Relaxed structures: BaSrLaTaO6

In BaSrLaTaO6, every Ba atom was replaced by Ca or Pb. Each began in the structure of BaSrLaTaO6, and the atoms and the lattice relaxed within its symmetry.

BaSrLaTaO6 (Cm), relaxed in OFR2 (VASP):
{"group": "Cm", "cell": {"a": 10.301, "b": 6.004, "c": 6.068, "beta": 124.69}, "sites": [["Ba", "2a", 0.2538, 0.5, 0.2616], ["La", "2a", 0.0023, 0, 0], ["O", "2a", 0.2269, 0.5, 0.8078], ["O", "2a", 0.2761, 0, 0.1706], ["O", "4b", 0.0514, 0.2572, 0.3367], ["O", "4b", 0.4452, 0.2253, 0.6801], ["Sr", "2a", 0.2475, 0, 0.7265], ["Ta", "2a", 0.0002, 0.5, 0.5]]}

SrCaLaTaO6 (Cm), unstable to distortion according to a learned potential, relaxed in PBEsol (our DFT code):
{"group": "Cm", "cell": {"a": 9.995, "b": 5.914, "c": 5.877, "beta": 123.51}, "sites": [["Ca", "2a", 0.248, 0, 0.7111], ["La", "2a", 0.0028, 0, 0.9994], ["O", "2a", 0.2219, 0.5, 0.8346], ["O", "2a", 0.2813, 0, 0.1439], ["O", "4b", 0.0692, 0.2552, 0.3555], ["O", "4b", 0.4253, 0.2265, 0.66], ["Sr", "2a", 0.2561, 0.5, 0.2787], ["Ta", "2a", 0.0009, 0.5, 0.5012]]}

SrCaLaTaO6 (Cm), unstable to distortion according to a learned potential, relaxed in r2SCAN (our DFT code):
{"group": "Cm", "cell": {"a": 10.056, "b": 5.943, "c": 5.91, "beta": 123.52}, "sites": [["Ca", "2a", 0.2479, 0, 0.7116], ["La", "2a", 0.0028, 0, 0.9994], ["O", "2a", 0.2209, 0.5, 0.8321], ["O", "2a", 0.282, 0, 0.1459], ["O", "4b", 0.0682, 0.256, 0.3557], ["O", "4b", 0.4262, 0.2255, 0.6602], ["Sr", "2a", 0.2565, 0.5, 0.2778], ["Ta", "2a", 0.0011, 0.5, 0.5015]]}

SrCaLaTaO6 (Cm), unstable to distortion according to a learned potential, relaxed in OFR2 (VASP):
{"group": "Cm", "cell": {"a": 10.015, "b": 5.917, "c": 5.89, "beta": 123.61}, "sites": [["Ca", "2a", 0.2478, 0, 0.7122], ["La", "2a", 0.0028, 0, 0.9993], ["O", "2a", 0.2227, 0.5, 0.8335], ["O", "2a", 0.2806, 0, 0.144], ["O", "4b", 0.0683, 0.2545, 0.3548], ["O", "4b", 0.4261, 0.2265, 0.6614], ["Sr", "2a", 0.2562, 0.5, 0.2774], ["Ta", "2a", 0.0009, 0.5, 0.5012]]}

SrPbLaTaO6 (Cm), unstable to distortion according to a learned potential, relaxed in PBEsol (our DFT code):
{"group": "Cm", "cell": {"a": 10.076, "b": 5.916, "c": 6.088, "beta": 123.75}, "sites": [["La", "2a", 0.4978, 0.5, 0.9931], ["O", "2a", 0.2206, 0.5, 0.8347], ["O", "2a", 0.2782, 0, 0.1924], ["O", "4b", 0.0649, 0.2634, 0.3419], ["O", "4b", 0.4353, 0.2371, 0.6592], ["Pb", "2a", 0.2433, 0, 0.6986], ["Sr", "2a", 0.2578, 0.5, 0.276], ["Ta", "2a", 0.0018, 0.5, 0.503]]}

SrPbLaTaO6 (Cm), unstable to distortion according to a learned potential, relaxed in r2SCAN (our DFT code):
{"group": "Cm", "cell": {"a": 10.114, "b": 5.939, "c": 6.144, "beta": 123.64}, "sites": [["La", "2a", 0.002, 0, 0.0088], ["O", "2a", 0.221, 0.5, 0.7998], ["O", "2a", 0.2805, 0, 0.1681], ["O", "4b", 0.0644, 0.2642, 0.3405], ["O", "4b", 0.4361, 0.2371, 0.6567], ["Pb", "2a", 0.2571, 0.5, 0.3075], ["Sr", "2a", 0.2408, 0, 0.7247], ["Ta", "2a", 0.4977, 0, 0.4966]]}

SrPbLaTaO6 (Cm), unstable to distortion according to a learned potential, relaxed in OFR2 (VASP):
{"group": "Cm", "cell": {"a": 10.086, "b": 5.92, "c": 6.101, "beta": 123.81}, "sites": [["La", "2a", 0.0021, 0, 0.0075], ["O", "2a", 0.2223, 0.5, 0.8071], ["O", "2a", 0.2788, 0, 0.166], ["O", "4b", 0.0645, 0.2634, 0.3395], ["O", "4b", 0.4358, 0.2378, 0.6582], ["Pb", "2a", 0.2563, 0.5, 0.3017], ["Sr", "2a", 0.2419, 0, 0.7253], ["Ta", "2a", 0.498, 0, 0.4971]]}

SrPbLaTaO6 (Cm), held on the lattice of BaSrLaTaO6, relaxed in HSE06 (our DFT code):
{"group": "Cm", "cell": {"a": 10.342, "b": 6.038, "c": 6.074, "beta": 124.64}, "sites": [["La", "2a", 0.497, 0.5, 0.9924], ["O", "2a", 0.2207, 0.5, 0.8324], ["O", "2a", 0.2779, 0, 0.1959], ["O", "4b", 0.062, 0.2667, 0.3401], ["O", "4b", 0.4393, 0.2325, 0.6645], ["Pb", "2a", 0.2472, 0, 0.6969], ["Sr", "2a", 0.2532, 0.5, 0.2711], ["Ta", "2a", 0.0014, 0.5, 0.5021]]}

SrPbLaTaO6 (Cm), held on the lattice of BaSrLaTaO6, relaxed in PBEsol (our DFT code):
{"group": "Cm", "cell": {"a": 10.281, "b": 5.999, "c": 6.058, "beta": 124.61}, "sites": [["La", "2a", 0.4972, 0.5, 0.9944], ["O", "2a", 0.2217, 0.5, 0.835], ["O", "2a", 0.2771, 0, 0.1867], ["O", "4b", 0.0636, 0.2661, 0.3404], ["O", "4b", 0.438, 0.2346, 0.6619], ["Pb", "2a", 0.2463, 0, 0.704], ["Sr", "2a", 0.2534, 0.5, 0.273], ["Ta", "2a", 0.0011, 0.5, 0.5022]]}

SrPbLaTaO6 (Cm), held on the lattice of BaSrLaTaO6, relaxed in r2SCAN (our DFT code):
{"group": "Cm", "cell": {"a": 10.359, "b": 6.041, "c": 6.095, "beta": 124.69}, "sites": [["La", "2a", 0.497, 0.5, 0.9929], ["O", "2a", 0.2208, 0.5, 0.8325], ["O", "2a", 0.278, 0, 0.1921], ["O", "4b", 0.0625, 0.2663, 0.3414], ["O", "4b", 0.4388, 0.2327, 0.6631], ["Pb", "2a", 0.2467, 0, 0.7003], ["Sr", "2a", 0.2535, 0.5, 0.2711], ["Ta", "2a", 0.0013, 0.5, 0.5021]]}

SrPbLaTaO6 (Cm), held on the lattice of BaSrLaTaO6, relaxed in OFR2 (VASP):
{"group": "Cm", "cell": {"a": 10.301, "b": 6.004, "c": 6.068, "beta": 124.69}, "sites": [["La", "2a", 0.0028, 0, 0.0061], ["O", "2a", 0.2234, 0.5, 0.813], ["O", "2a", 0.2777, 0, 0.1658], ["O", "4b", 0.0617, 0.2659, 0.3366], ["O", "4b", 0.4371, 0.2349, 0.6597], ["Pb", "2a", 0.2533, 0.5, 0.2961], ["Sr", "2a", 0.2465, 0, 0.7283], ["Ta", "2a", 0.4988, 0, 0.4979]]}
